Relaxed structures: NiP2

The outermost plane of P on both faces of a (001) film of NiP2 was replaced by S, As or Se. The film has 30 atoms in its cell. They relaxed, at the in-plane lattice that an earlier step gave it.

A (001) film of NiP2, about 14 Å thick, relaxed in PBEsol:
30
Lattice="5.396 0 0 0 5.396 0 0 0 25.0568" pbc="T T F"
P 4.631 1.497 6.798
P 3.462 4.195 6.798
Ni 2.687 2.285 7.323
Ni 0.011 4.983 7.323
P 2.053 0.254 7.706
P 0.645 2.952 7.706
P 4.721 0.619 9.22
P 3.373 3.317 9.22
Ni 0.016 2.639 9.856
Ni 2.682 5.337 9.856
P 2.067 2.022 10.447
P 0.631 4.72 10.447
P 4.762 2.056 11.923
P 3.332 4.754 11.923
Ni 0 0 12.528
Ni 2.698 2.698 12.528
P 2.064 0.642 13.134
P 0.634 3.34 13.134
P 4.765 0.676 14.61
P 3.329 3.374 14.61
Ni 2.714 0.059 15.2
Ni 5.38 2.757 15.2
P 2.023 2.079 15.837
P 0.675 4.777 15.837
P 4.751 2.444 17.351
P 3.343 5.142 17.351
Ni 5.385 0.413 17.733
Ni 2.709 3.111 17.733
P 1.933 1.201 18.259
P 0.765 3.899 18.259

A (001) film of NiP2, about 14 Å thick, with S for the outermost P, relaxed in PBEsol:
30
Lattice="5.396 0 0 0 5.396 0 0 0 24.4525" pbc="T T F"
S 4.756 1.933 6.173
S 3.338 4.631 6.173
Ni 2.738 2.623 6.912
Ni 5.356 5.321 6.912
P 2.084 0.532 7.365
P 0.614 3.23 7.365
P 4.758 0.619 8.95
P 3.336 3.317 8.95
Ni 0.01 2.683 9.524
Ni 2.688 5.381 9.524
P 2.065 2.038 10.168
P 0.633 4.736 10.168
P 4.763 2.065 11.597
P 3.331 4.763 11.597
Ni 0 0 12.226
Ni 2.698 2.698 12.226
P 2.065 0.633 12.856
P 0.633 3.331 12.856
P 4.763 0.66 14.284
P 3.331 3.358 14.284
Ni 2.708 0.015 14.928
Ni 5.386 2.713 14.928
P 2.06 2.079 15.502
P 0.638 4.777 15.502
P 4.782 2.166 17.087
P 3.312 4.864 17.087
Ni 0.04 0.075 17.54
Ni 2.658 2.773 17.54
S 2.058 0.765 18.28
S 0.64 3.463 18.28

A (001) film of NiP2, about 14 Å thick, with As for the outermost P, relaxed in PBEsol:
30
Lattice="5.396 0 0 0 5.396 0 0 0 24.4525" pbc="T T F"
As 4.662 1.63 6.161
As 3.432 4.328 6.161
Ni 2.652 2.388 7.023
Ni 0.046 5.086 7.023
P 2.078 0.347 7.425
P 0.62 3.045 7.425
P 4.768 0.62 8.896
P 3.326 3.318 8.896
Ni 5.392 2.657 9.541
Ni 2.702 5.355 9.541
P 2.063 2.037 10.153
P 0.635 4.735 10.153
P 4.762 2.061 11.611
P 3.332 4.759 11.611
Ni 0 0 12.226
Ni 2.698 2.698 12.226
P 2.064 0.637 12.841
P 0.634 3.335 12.841
P 4.761 0.661 14.299
P 3.333 3.359 14.299
Ni 2.694 0.041 14.912
Ni 0.004 2.739 14.912
P 2.07 2.078 15.556
P 0.628 4.776 15.556
P 4.776 2.351 17.028
P 3.318 5.049 17.028
Ni 5.35 0.31 17.43
Ni 2.744 3.008 17.43
As 1.964 1.068 18.291
As 0.734 3.766 18.291

A (001) film of NiP2, about 14 Å thick, with Se for the outermost P, relaxed in PBEsol:
30
Lattice="5.396 0 0 0 5.396 0 0 0 24.4525" pbc="T T F"
Se 4.781 1.944 5.999
Se 3.313 4.642 5.999
Ni 2.693 2.615 6.916
Ni 0.005 5.313 6.916
P 2.062 0.571 7.409
P 0.636 3.269 7.409
P 4.762 0.626 8.928
P 3.332 3.324 8.928
Ni 0.005 2.685 9.524
Ni 2.693 5.383 9.524
P 2.069 2.048 10.169
P 0.629 4.746 10.169
P 4.764 2.066 11.594
P 3.33 4.764 11.594
Ni 0 0 12.226
Ni 2.698 2.698 12.226
P 2.066 0.632 12.858
P 0.632 3.33 12.858
P 4.767 0.65 14.284
P 3.327 3.348 14.284
Ni 2.703 0.013 14.929
Ni 5.391 2.711 14.929
P 2.064 2.072 15.524
P 0.634 4.77 15.524
P 4.76 2.127 17.043
P 3.334 4.825 17.043
Ni 5.391 0.083 17.536
Ni 2.703 2.781 17.536
Se 2.083 0.754 18.453
Se 0.615 3.452 18.453
